Monoclinic Si6GeCSn4 from first principles

Si6GeCSn4 was derived from Si3GeSn2 (Cm; itself made from Si by substitution) by making a 1 + 1 superlattice of Ge and C (010) planes (on the ordered crystal's own axes).

Structure relaxed by PBEsol in the program VASP. Also run on that structure: LAK (VASP). Relaxed separately: the machine-learned potential MACE-MPA-0.

Computing times, on virtual CPUs of a shared server
Method | k-points | One run
PBEsol (VASP) | 8×6×3 | 4.3 min on 2 CPUs
LAK (VASP) | 8×6×3 | 8.1 min on 2 CPUs
MACE-MPA-0 | n/a | under 1 s on 1 CPU
One run is the wall time to compute the 12-atom cell from scratch, at fixed geometry with those k-points, plus any analysis of its bands, orbitals and charges, which differs between methods.

The density of states is a broadened average over interpolated bands, and can be 20% or more from the value at the Fermi level itself. The formation energy's elemental references include diamond-cubic C.

Method | Formation energy (eV/atom) | Volume per atom (Å³) | Bulk modulus (GPa) | Density of states within 0.4 eV of E_F (states/eV per atom)
PBEsol | 0.250 | 21.96 | n/a | 0.21
MACE-MPA-0 | 0.217 | 22.36 | 57 | n/a
LAK | n/a | n/a | n/a | 0.16

It has no band gap in PBEsol. The tight-binding model GFN1-xTB has no result, as it relaxes the crystal to another structure.

At 0 K, MACE-MPA-0 finds it unstable, with imaginary vibration in a supercell of 48 atoms (down to 43i cm⁻¹). In PBEsol it is unstable against its elements.

The crystal is monoclinic, Pm (No. 6), with a = 5.643 Å, b = 3.811 Å, c = 12.255 Å, β = 90.1°. Its sites are Si 1a (0.253, 0, 0.5424), 1b (0.755, 1/2, 0.0039), 1a (0.517, 0, 0.0014), 1b (0.004, 1/2, 0.5357), 1a (0.267, 0, 0.1537), 1b (0.659, 1/2, 0.6475); C 1a (0.501, 0, 0.6481); Ge 1b (0.020, 1/2, 0.1527); Sn 1a (0.308, 0, 0.8084), 1b (0.816, 1/2, 0.3442), 1a (0.454, 0, 0.3484), 1b (0.944, 1/2, 0.8136).